Relaxed structures: Lu3Mn3Ga2Si

In Lu3Mn3Ga2Si, the spins of the Mn atoms were started parallel, alternating in sign from one plane of Mn to the next, or absent. Indices refer to the conventional cell of the ordered crystal (P-6). The atoms, the lattice and the sizes of the moments relaxed in each state.

Lu3Mn3Ga2Si (P-6), spins ferromagnetic, relaxed in PBEsol (VASP):
{"group": "P-6", "cell": {"a": 6.672, "c": 4.019}, "sites": [["Ga", "1c", "1/3", "2/3", 0], ["Ga", "1f", "2/3", "1/3", 0.5], ["Lu", "3k", 0.0888, 0.33, 0.5], ["Mn", "3j", 0.434, 0.3232, 0], ["Si", "1a", 0, 0, 0]]}

Lu3Mn3Ga2Si (P-6), spins alternating (0001) planes, relaxed in PBEsol (VASP):
{"group": "P-6", "cell": {"a": 6.656, "c": 4.05}, "sites": [["Ga", "1c", "1/3", "2/3", 0], ["Ga", "1f", "2/3", "1/3", 0.5], ["Lu", "3k", 0.0913, 0.3303, 0.5], ["Mn", "3j", 0.4361, 0.3238, 0], ["Si", "1a", 0, 0, 0]]}

Lu3Mn3Ga2Si (P-6), no spin, relaxed in PBEsol (VASP):
{"group": "P-6", "cell": {"a": 6.317, "c": 4.334}, "sites": [["Ga", "1c", "1/3", "2/3", 0], ["Ga", "1f", "2/3", "1/3", 0.5], ["Lu", "3k", 0.112, 0.3302, 0.5], ["Mn", "3j", 0.4447, 0.2908, 0], ["Si", "1a", 0, 0, 0]]}
